Tetragonal VHfS4 from first principles

VHfS4 was modelled from VSnS4 (I-4; itself made from SnS2 by substitution) by replacing Sn by Hf.

Method
Structure relaxed by r2SCAN in the program VASP. Also run on that structure: the hybrid HSE06 (VASP). Relaxed separately: PBEsol (VASP) and the machine-learned potential PET-OMat-S.

Computing times, on virtual CPUs of a shared Intel Xeon server
Method | k-points | One run
r2SCAN (VASP) | 9×9×9 | not given
PBEsol (VASP) | 9×9×9 | not given
HSE06 (VASP) | 8×8×8 | not given
PET-OMat-S | n/a | under 1 s on 1 CPU
PBEsol+DMFT (w2dynamics) | 6×6×6 | 6.3 min on 8 CPUs
One run is the wall time to compute the 6-atom cell from scratch, at fixed geometry with those k-points, plus any analysis of its bands, orbitals and charges, which differs between methods. HSE06 (VASP) takes its exact exchange from every second k-point along each axis. DMFT's k-points and times are for primitive cells, which can have fewer atoms, and one run covers its bands and all the iterations of its loop.

The formation energy's elemental references include the S8 molecule. The density of states is a broadened average over interpolated bands, and can be 20% or more from the value at the Fermi level itself. Bulk VHfS4 was computed with parallel spins. At its relaxed geometry under PBEsol, one antiparallel start ends about 20 meV per magnetic atom higher, and no other order was tried.

Structure
data_VHfS4
_symmetry_space_group_name_H-M 'I-4'
_symmetry_Int_Tables_number 82
_cell_length_a 5.596
_cell_length_b 5.596
_cell_length_c 10.249
_cell_angle_alpha 90
_cell_angle_beta 90
_cell_angle_gamma 90
loop_
_atom_site_label
_atom_site_fract_x
_atom_site_fract_y
_atom_site_fract_z
S1 0.2337 0.2269 0.1227
V1 0 0 0
Hf1 0 0.5 0.25

Properties
Band gap (eV): r2SCAN gives 0.16, HSE06 gives 1.60, PBEsol gives 0.00
Formation energy (eV/atom): r2SCAN gives −1.101, PBEsol gives −0.845, PET-OMat-S gives −0.890
Spin moment per atom (μB): r2SCAN gives 0.17, HSE06 gives 0.17, PBEsol gives 0.17
Volume per atom (Å³): r2SCAN gives 26.75, PBEsol gives 24.22, PET-OMat-S gives 28.21
Bulk modulus (GPa): PET-OMat-S gives 8
Density of states at E_F (states/eV per atom): PBEsol gives 0.62

The r2SCAN gap is so narrow that the bands may be crossed or inverted. Dynamical mean-field theory (PBEsol+DMFT in w2dynamics; U = 4.9 eV and J = 0.64 eV on V d; a static U of 3 eV on S p) describes the paramagnet at 600 K. Such results depend on U and J, and some true Mott insulators stay metals. The paramagnet is a metal whose quasiparticles are damped, so its mass enhancement is rough. It has a mass enhancement of 2.0 and unscreened d moments of up to 1.1 μB.

Stability
At 0 K, PET-OMat-S finds no imaginary vibration in a supercell of 48 atoms.